Relaxed structures: Rh5Sn3

Biaxial strain was applied to Rh5Sn3 in the (001) plane. Positive strain is tensile. The atoms and the rest of the lattice relaxed, so that the only stress is the imposed one.

Rh5Sn3 (Cmmm), relaxed in PBEsol (VASP):
{"group": "Cmmm", "cell": {"a": 7.303, "b": 8.364, "c": 4.125}, "sites": [["Rh", "2a", 0, 0, 0], ["Rh", "4e", 0.25, 0.25, 0], ["Rh", "4h", 0.2168, 0.5, 0.5], ["Sn", "2b", 0, 0.5, 0], ["Sn", "4j", 0, 0.2099, 0.5]]}

Rh5Sn3 (Cmmm), -1.2% biaxial strain in the (001) plane, relaxed in r2SCAN (VASP):
{"group": "Cmmm", "cell": {"a": 7.258, "b": 8.319, "c": 4.196}, "sites": [["Rh", "2a", 0, 0, 0], ["Rh", "4e", 0.25, 0.25, 0], ["Rh", "4h", 0.2147, 0.5, 0.5], ["Sn", "2b", 0, 0.5, 0], ["Sn", "4j", 0, 0.2095, 0.5]]}

Rh5Sn3 (Cmmm), -1.2% biaxial strain in the (001) plane, relaxed in PBEsol (VASP):
{"group": "Cmmm", "cell": {"a": 7.215, "b": 8.264, "c": 4.175}, "sites": [["Rh", "2a", 0, 0, 0], ["Rh", "4e", 0.25, 0.25, 0], ["Rh", "4h", 0.2153, 0.5, 0.5], ["Sn", "2b", 0, 0.5, 0], ["Sn", "4j", 0, 0.2102, 0.5]]}

Rh5Sn3 (Cmmm), -2.4% biaxial strain in the (001) plane, relaxed in r2SCAN (VASP):
{"group": "Cmmm", "cell": {"a": 7.17, "b": 8.218, "c": 4.247}, "sites": [["Rh", "2a", 0, 0, 0], ["Rh", "4e", 0.25, 0.25, 0], ["Rh", "4h", 0.2136, 0.5, 0.5], ["Sn", "2b", 0, 0.5, 0], ["Sn", "4j", 0, 0.2099, 0.5]]}

Rh5Sn3 (Cmmm), -2.4% biaxial strain in the (001) plane, relaxed in PBEsol (VASP):
{"group": "Cmmm", "cell": {"a": 7.128, "b": 8.163, "c": 4.226}, "sites": [["Rh", "2a", 0, 0, 0], ["Rh", "4e", 0.25, 0.25, 0], ["Rh", "4h", 0.214, 0.5, 0.5], ["Sn", "2b", 0, 0.5, 0], ["Sn", "4j", 0, 0.2105, 0.5]]}

Rh5Sn3 (Cmmm), -3.6% biaxial strain in the (001) plane, relaxed in r2SCAN (VASP):
{"group": "Cmmm", "cell": {"a": 7.082, "b": 8.117, "c": 4.299}, "sites": [["Rh", "2a", 0, 0, 0], ["Rh", "4e", 0.25, 0.25, 0], ["Rh", "4h", 0.2126, 0.5, 0.5], ["Sn", "2b", 0, 0.5, 0], ["Sn", "4j", 0, 0.2102, 0.5]]}

Rh5Sn3 (Cmmm), -3.6% biaxial strain in the (001) plane, relaxed in PBEsol (VASP):
{"group": "Cmmm", "cell": {"a": 7.04, "b": 8.063, "c": 4.278}, "sites": [["Rh", "2a", 0, 0, 0], ["Rh", "4e", 0.25, 0.25, 0], ["Rh", "4h", 0.2129, 0.5, 0.5], ["Sn", "2b", 0, 0.5, 0], ["Sn", "4j", 0, 0.2107, 0.5]]}

Rh5Sn3 (Cmmm), -3.6% biaxial strain in the (001) plane, other dimensions held, relaxed in r2SCAN (VASP):
{"group": "Cmmm", "cell": {"a": 7.082, "b": 8.117, "c": 4.147}, "sites": [["Rh", "2a", 0, 0, 0], ["Rh", "4e", 0.25, 0.25, 0], ["Rh", "4h", 0.2157, 0.5, 0.5], ["Sn", "2b", 0, 0.5, 0], ["Sn", "4j", 0, 0.2122, 0.5]]}

Rh5Sn3 (Cmmm), -3.6% biaxial strain in the (001) plane, other dimensions held, relaxed in PBEsol (VASP):
{"group": "Cmmm", "cell": {"a": 7.04, "b": 8.063, "c": 4.125}, "sites": [["Rh", "2a", 0, 0, 0], ["Rh", "4e", 0.25, 0.25, 0], ["Rh", "4h", 0.2161, 0.5, 0.5], ["Sn", "2b", 0, 0.5, 0], ["Sn", "4j", 0, 0.2127, 0.5]]}
